Relaxed structures: Au4AgCu2

One point defect at a time was put into Au4AgCu2: Au vacancy (11-fold site); Cu-on-Au antisite (11-fold site). The perfect cell has 28 atoms. Its lattice was held, and the atoms relaxed.

A neutral Au vacancy (11-fold site) in Au4AgCu2 (Pbam), 28-atom cell, relaxed in r2SCAN:
27
Lattice="-5.3567 0 -4.1968 5.3567 0 -4.1968 0 -10.3391 0" pbc="T T T"
Ag 2.12 -5.287 -6.591
Au -0.313 -7.126 -6.508
Au 2.381 -8.133 -6.374
Ag 0.083 -10.303 -6.298
Au -2.278 -2.285 -6.305
Au 0.391 -3.017 -6.073
Au 3.727 -9.482 -4.197
Au -1.449 -9.305 -4.197
Cu -4.533 -8.572 -4.197
Cu 1.039 -8.608 -4.197
Cu -1.771 -6.758 -4.197
Cu 3.195 -6.802 -4.197
Au 0.782 -5.889 -4.197
Au 4.873 -4.817 -4.197
Au -1.379 -4.192 -4.197
Cu 2.4 -3.785 -4.197
Cu -3.765 -3.247 -4.197
Cu 4.666 -1.919 -4.197
Cu -0.904 -1.517 -4.197
Au 1.693 -1.014 -4.197
Au -3.593 -0.702 -4.197
Au 0.391 -3.017 -2.32
Ag 0.083 -10.303 -2.095
Au -2.278 -2.285 -2.089
Au 2.381 -8.133 -2.019
Au -0.313 -7.126 -1.886
Ag 2.12 -5.287 -1.803

A neutral Au vacancy (11-fold site) in Au4AgCu2 (Pbam), 28-atom cell, relaxed in PBEsol:
27
Lattice="-5.3302 0 -4.1424 5.3302 0 -4.1424 0 -10.2375 0" pbc="T T T"
Ag 2.07 -5.255 -6.52
Au -0.327 -7.091 -6.414
Au 2.367 -8.074 -6.277
Ag 0.095 -10.206 -6.218
Au -2.255 -2.264 -6.22
Au 0.406 -2.995 -5.962
Au 3.726 -9.354 -4.142
Au -1.443 -9.197 -4.142
Cu -4.489 -8.488 -4.142
Cu 1.008 -8.497 -4.142
Cu -1.802 -6.679 -4.142
Cu 3.133 -6.68 -4.142
Au 0.726 -5.8 -4.142
Au 4.896 -4.809 -4.142
Au -1.402 -4.128 -4.142
Cu 2.445 -3.794 -4.142
Cu -3.765 -3.207 -4.142
Cu 4.659 -1.876 -4.142
Cu -0.874 -1.478 -4.142
Au 1.718 -0.996 -4.142
Au -3.547 -0.694 -4.142
Au 0.406 -2.995 -2.323
Ag 0.095 -10.206 -2.067
Au -2.255 -2.264 -2.065
Au 2.367 -8.074 -2.008
Au -0.327 -7.091 -1.871
Ag 2.07 -5.255 -1.765

A neutral Cu-on-Au antisite (11-fold site) in Au4AgCu2 (Pbam), 28-atom cell, relaxed in r2SCAN:
28
Lattice="-5.3567 0 -4.1968 5.3567 0 -4.1968 0 -10.3391 0" pbc="T T T"
Au -0.381 -7.414 -6.36
Ag 0.002 -10.32 -6.297
Au 2.281 -7.974 -6.336
Ag 2.623 -5.169 -6.321
Au 0.416 -2.857 -6.282
Au -2.262 -2.331 -6.291
Au 3.651 -9.366 -4.197
Au -1.679 -9.345 -4.197
Cu -4.475 -8.792 -4.197
Cu 0.92 -8.788 -4.197
Cu -1.808 -6.68 -4.197
Cu 3.513 -6.716 -4.197
Cu -4.353 -6.235 -4.197
Au 0.945 -6.125 -4.197
Au 4.481 -4.322 -4.197
Au -1.025 -4.169 -4.197
Cu -3.623 -3.73 -4.197
Cu 1.855 -3.649 -4.197
Cu 4.466 -1.571 -4.197
Cu -0.895 -1.502 -4.197
Au -3.668 -0.987 -4.197
Au 1.694 -0.982 -4.197
Ag 0.002 -10.32 -2.096
Au 2.281 -7.974 -2.058
Ag 2.623 -5.169 -2.073
Au 0.416 -2.857 -2.112
Au -2.262 -2.331 -2.103
Au -0.381 -7.414 -2.034

A neutral Cu-on-Au antisite (11-fold site) in Au4AgCu2 (Pbam), 28-atom cell, relaxed in PBEsol:
28
Lattice="-5.3302 0 -4.1424 5.3302 0 -4.1424 0 -10.2375 0" pbc="T T T"
Au -0.409 -7.365 -6.266
Ag 0.006 -10.218 -6.216
Au 2.241 -7.892 -6.243
Ag 2.616 -5.122 -6.234
Au 0.441 -2.809 -6.204
Au -2.225 -2.327 -6.209
Au -1.693 -9.234 -4.142
Au 3.624 -9.25 -4.142
Cu -4.458 -8.723 -4.142
Cu 0.896 -8.732 -4.142
Cu -1.822 -6.594 -4.142
Cu 3.498 -6.616 -4.142
Cu -4.361 -6.178 -4.142
Au 0.929 -6.093 -4.142
Au 4.455 -4.234 -4.142
Au -0.992 -4.114 -4.142
Cu -3.587 -3.711 -4.142
Cu 1.839 -3.639 -4.142
Cu -0.874 -1.466 -4.142
Cu 4.456 -1.521 -4.142
Au -3.629 -0.999 -4.142
Au 1.71 -0.992 -4.142
Ag 0.006 -10.218 -2.069
Ag 2.616 -5.122 -2.051
Au 0.441 -2.809 -2.081
Au -2.225 -2.327 -2.076
Au 2.241 -7.892 -2.042
Au -0.409 -7.365 -2.019
